Relaxed structures: Mo2B

In Mo2B, every Mo atom was replaced by Cr, Ta or W. Each began in the structure of Mo2B, and the atoms and the lattice relaxed within its symmetry.

Ta2B (I4/mcm), held on the lattice of Mo2B, relaxed in r2SCAN (VASP):
{"group": "I4/mcm", "cell": {"a": 5.545, "c": 4.755}, "sites": [["B", "4a", 0, 0, 0.25], ["Ta", "8h", 0.1665, 0.3335, 0.5]]}

Ta2B (I4/mcm), held on the lattice of Mo2B, relaxed in PBEsol (VASP):
{"group": "I4/mcm", "cell": {"a": 5.509, "c": 4.73}, "sites": [["B", "4a", 0, 0, 0.25], ["Ta", "8h", 0.1666, 0.3334, 0.5]]}
